Relaxed structures: Rb2NaIrCl6

One point defect at a time was put into Rb2NaIrCl6: Cl vacancy (6-fold site); Cl interstitial. The perfect cell has 30 atoms. Its lattice was held, and the atoms relaxed.

Rb2NaIrCl6 (I4/m), relaxed in LDA (SIESTA):
{"group": "I4/m", "cell": {"a": 6.854, "c": 10.028}, "sites": [["Cl", "4e", 0, 0, 0.2675], ["Cl", "8h", 0.1924, 0.2787, 0.5], ["Ir", "2b", 0, 0, 0.5], ["Na", "2a", 0, 0, 0], ["Rb", "4d", 0, 0.5, 0.25]]}

A neutral Cl vacancy (6-fold site) in Rb2NaIrCl6 (I4/m), 30-atom cell, spin-polarized, relaxed in PBEsol (VASP):
29
Lattice="-7.0646 0 0 0 -7.0646 0 3.5323 -3.5323 15.3722" pbc="T T T"
Cl -2.174 -5.447 0.119
Cl -5.447 -4.891 0.119
Ir -3.532 -3.532 0.097
Cl -1.617 -2.174 0.119
Cl -4.891 -1.617 0.119
Cl -3.532 -3.532 2.427
Rb -3.532 -7.065 2.731
Rb 0 -3.532 2.731
Cl -5.407 -5.433 4.948
Cl -1.632 -5.407 4.948
Cl -5.433 -1.657 4.948
Cl -1.657 -1.632 4.948
Ir 0 -7.065 5.056
Na -3.532 -3.532 5.208
Rb -3.532 -7.065 7.529
Cl 0 -7.065 7.547
Rb 0 -3.532 7.529
Cl -3.532 -3.532 7.909
Cl -1.569 -9.319 10.244
Cl 2.254 -8.634 10.244
Na 0 -7.065 10.224
Cl -2.254 -5.495 10.244
Cl 1.569 -4.81 10.244
Ir -3.532 -3.532 10.247
Cl -3.532 -3.532 12.59
Rb -3.532 -7.065 12.824
Rb 0 -3.532 12.824
Cl 0 -7.065 13.114
Na -3.532 -3.532 15.23

A neutral Cl vacancy (6-fold site) in Rb2NaIrCl6 (I4/m), 30-atom cell, spin-polarized, relaxed in LDA (SIESTA):
29
Lattice="-6.8539 0 0 0 -6.8539 0 3.4269 -3.4269 15.0424" pbc="T T T"
Cl -2.134 -5.366 0.13
Cl -5.366 -4.72 0.13
Ir -3.427 -3.427 0.103
Cl -1.488 -2.134 0.13
Cl -4.72 -1.488 0.13
Cl -3.427 -3.427 2.418
Rb -3.427 -6.854 2.683
Rb 0 -3.427 2.683
Cl -5.214 -5.237 4.828
Cl -1.617 -5.214 4.828
Cl -5.237 -1.64 4.828
Cl -1.64 -1.617 4.828
Ir 0 -6.854 4.912
Na -3.427 -3.427 5.122
Rb -3.427 -6.854 7.304
Rb 0 -3.427 7.304
Cl 0 -6.854 7.386
Cl -3.427 -3.427 7.707
Cl -1.421 -9.096 10.009
Cl 2.242 -8.275 10.009
Na 0 -6.854 10.019
Cl -2.242 -5.433 10.009
Cl 1.421 -4.612 10.009
Ir -3.427 -3.427 10.028
Cl -3.427 -3.427 12.36
Rb -3.427 -6.854 12.585
Rb 0 -3.427 12.585
Cl 0 -6.854 12.801
Na -3.427 -3.427 14.967

A neutral Cl interstitial in Rb2NaIrCl6 (I4/m), 30-atom cell, spin-polarized, relaxed in PBEsol (VASP):
{"group": "P-1", "cell": {"a": 7.065, "b": 7.065, "c": 16.164, "alpha": 102.62, "beta": 102.62, "gamma": 90.0}, "sites": [["Cl", "1c", 0, 0.5, 0], ["Cl", "2i", 0.0137, 0.1386, 0.1941], ["Cl", "2i", 0.0337, 0.6793, 0.2057], ["Cl", "2i", 0.1761, 0.0278, 0.6682], ["Cl", "2i", 0.2265, 0.687, 0.4918], ["Cl", "2i", 0.2461, 0.1733, 0.9664], ["Cl", "2i", 0.3146, 0.2356, 0.5104], ["Cl", "2i", 0.4111, 0.4128, 0.3478], ["Cl", "2i", 0.4366, 0.3699, 0.8311], ["Cl", "2i", 0.4738, 0.9044, 0.8309], ["Ir", "1h", 0.5, 0.5, 0.5], ["Ir", "2i", 0.2139, 0.1114, 0.8182], ["Na", "1b", 0, 0, 0.5], ["Na", "2i", 0.2372, 0.3827, 0.1376], ["Rb", "2i", 0.1398, 0.5453, 0.663], ["Rb", "2i", 0.311, 0.7473, 0.9775], ["Rb", "2i", 0.38, 0.943, 0.3368]]}

A neutral Cl interstitial in Rb2NaIrCl6 (I4/m), 30-atom cell, spin-polarized, relaxed in LDA (SIESTA):
{"group": "P-1", "cell": {"a": 6.854, "b": 6.854, "c": 15.804, "alpha": 102.52, "beta": 102.52, "gamma": 90.0}, "sites": [["Cl", "1d", 0.5, 0, 0], ["Cl", "2i", 0.0125, 0.8571, 0.3329], ["Cl", "2i", 0.1086, 0.0439, 0.1668], ["Cl", "2i", 0.1512, 0.5696, 0.1672], ["Cl", "2i", 0.2181, 0.6863, 0.5065], ["Cl", "2i", 0.2318, 0.2986, 0.9691], ["Cl", "2i", 0.3104, 0.209, 0.4862], ["Cl", "2i", 0.3237, 0.4486, 0.8041], ["Cl", "2i", 0.3306, 0.9662, 0.7936], ["Cl", "2i", 0.4456, 0.4284, 0.3448], ["Ir", "1h", 0.5, 0.5, 0.5], ["Ir", "2i", 0.1049, 0.2076, 0.8191], ["Na", "1b", 0, 0, 0.5], ["Na", "2i", 0.3988, 0.258, 0.1379], ["Rb", "2i", 0.0164, 0.6255, 0.6657], ["Rb", "2i", 0.1631, 0.7321, 0.9798], ["Rb", "2i", 0.4623, 0.8872, 0.3345]]}
